Computed properties of Nb2Rh2AlSb (P-4m2)

Nb2Rh2AlSb was built from Nb2Rh2InSb (I-42d) by replacing In by Al, then rearranging the Al and Sb atoms into a pattern of space group P-4m2.

Our DFT code relaxed the cell in r2SCAN, with our DFT code's soft PAW datasets, plane waves to 500 eV, Gaussian smearing of 0.02 eV. A copy was also relaxed with PBEsol (our DFT code) and the machine-learned potential PET-MAD-S 1.6.

Computing times, on virtual CPUs of a shared AMD EPYC server
Method | k-points | One run
r2SCAN (our DFT code) | 6×6×4 | 31 s on 1 CPU
r2SCAN (VASP) | 6×6×4 | not given
PBEsol (our DFT code) | 6×6×4 | 22 s on 1 CPU
r2SCAN+SOC (our DFT code) | 6×6×4 | 53 s on 1 CPU
PET-MAD-S 1.6 | n/a | under 1 s on 1 CPU
One run is the wall time to compute the 6-atom cell from scratch, at fixed geometry with those k-points, plus any analysis of its bands, orbitals and charges, which differs between methods.

The crystal is tetragonal (P-4m2). Its primitive cell in extended XYZ format, in Å:
6
Lattice="3.0402 -3.0402 0 3.0402 3.0402 0 0 0 6.0658" pbc="T T T"
Nb 3.04 0 6.009
Nb 0 0 2.977
Rh 1.52 1.52 4.482
Rh 1.52 -1.52 1.471
Al 3.04 0 2.977
Sb 0 0 6.009

At 0 K, PBEsol finds no imaginary vibration at the zone centre.

Formation energy (eV/atom): r2SCAN gives −0.618, PBEsol gives −0.511, PET-MAD-S 1.6 gives −0.567
Volume per atom (Å³): r2SCAN gives 18.69, PBEsol gives 18.36, PET-MAD-S 1.6 gives 18.69
Bulk modulus (GPa): r2SCAN gives 172, PBEsol gives 175, PET-MAD-S 1.6 gives 162
Shear modulus (GPa): r2SCAN gives 74, PBEsol gives 72, PET-MAD-S 1.6 gives 67
Debye temperature from elasticity (K): r2SCAN gives 381, PBEsol gives 375, PET-MAD-S 1.6 gives 365
Highest TO phonon at Γ (cm⁻¹): PBEsol gives 301, PET-MAD-S 1.6 gives 312

It has no band gap in r2SCAN. mBJ in the program VASP has no result, as it failed a test of convergence.